Relaxed structures: Au2Ag7Ga2

Films of Au2Ag7Ga2 with (110) faces were cut to different thicknesses. Each has the bulk's composition, and bare surfaces. Indices refer to the conventional cell of the ordered crystal (C2/m). The in-plane lattice was held at the bulk's, and all atoms relaxed.

Au2Ag7Ga2 (C2/m), relaxed in PBEsol:
{"group": "C2/m", "cell": {"a": 5.724, "b": 8.013, "c": 8.102, "beta": 94.8}, "sites": [["Ag", "2a", 0, 0, 0], ["Ag", "4i", 0.2477, 0.5, 0.292], ["Ag", "8j", 0.1179, 0.3077, 0.8566], ["Au", "4h", 0, 0.2602, 0.5], ["Ga", "4i", 0.2095, 0, 0.3621]]}

The (110) surface of Au2Ag7Ga2 (C2/m), 4.6 Å film, relaxed in PBEsol:
11
Lattice="8.1025 0 0 -0.2394 4.9179 0 0 0 16.9558" pbc="T T F"
Ag 6.91 0 6.799
Au 3.916 4.878 7.157
Ag 5.687 2.433 7.279
Ga 2.984 2.333 7.48
Ag 1.185 4.202 7.57
Ag 0.239 1.61 8.478
Ag 7.156 3.935 9.386
Ga 5.597 0.887 9.476
Ag 2.894 0.786 9.676
Au 4.426 3.259 9.799
Ag 1.671 3.219 10.157

The (110) surface of Au2Ag7Ga2 (C2/m), 9.3 Å film, relaxed in PBEsol:
22
Lattice="8.1025 0 0 -0.2394 4.9179 0 0 0 21.6028" pbc="T T F"
Ag 6.848 0.116 6.82
Ga 2.893 2.375 7.325
Ag 5.609 2.553 7.316
Au 3.85 4.917 7.314
Ag 1.145 4.3 7.516
Ag 0.281 1.791 8.363
Ga 5.462 0.939 9.368
Ag 7.155 4.08 9.369
Ag 2.641 0.843 9.652
Au 4.243 3.374 9.778
Ag 1.452 3.256 10.532
Ag 7.369 1.573 11.071
Au 4.578 1.455 11.825
Ag 6.18 3.986 11.951
Ag 1.666 0.749 12.233
Ga 3.359 3.89 12.235
Ag 0.437 3.039 13.24
Ag 7.675 0.529 14.087
Ag 3.211 2.276 14.287
Ga 5.928 2.455 14.278
Au 4.731 4.83 14.288
Ag 1.972 4.713 14.783

The (110) surface of Au2Ag7Ga2 (C2/m), 13.9 Å film, relaxed in PBEsol:
33
Lattice="8.1025 0 0 -0.2394 4.9179 0 0 0 26.2498" pbc="T T F"
Ag 6.515 1.01 6.516
Ag 5.144 3.404 7.024
Au 3.867 0.898 7.549
Ga 2.539 3.208 7.587
Ag 1.104 0.298 7.67
Ag 7.939 2.652 8.258
Ag 6.475 4.9 8.975
Ga 5.328 2.23 9.462
Ag 2.352 1.776 9.907
Au 3.782 4.335 9.991
Ag 0.893 4.153 10.411
Ag 7.754 1.595 10.977
Ag 6.255 3.964 11.538
Au 4.886 1.453 11.931
Ga 3.136 3.452 12.274
Ag 2.002 0.851 12.576
Ag 0.479 3.219 13.125
Ag 7.297 0.67 13.674
Ga 5.924 2.987 13.976
Au 4.413 0.068 14.319
Ag 2.805 2.475 14.712
Ag 1.306 4.843 15.272
Ag 0.065 2.286 15.839
Au 5.278 2.104 16.259
Ag 6.708 4.663 16.343
Ga 3.732 4.209 16.788
Ag 2.585 1.539 17.275
Ag 1.121 3.787 17.992
Ag 0.092 1.223 18.579
Au 5.432 0.623 18.701
Ga 6.521 3.231 18.663
Ag 3.916 3.035 19.225
Ag 2.784 0.511 19.734
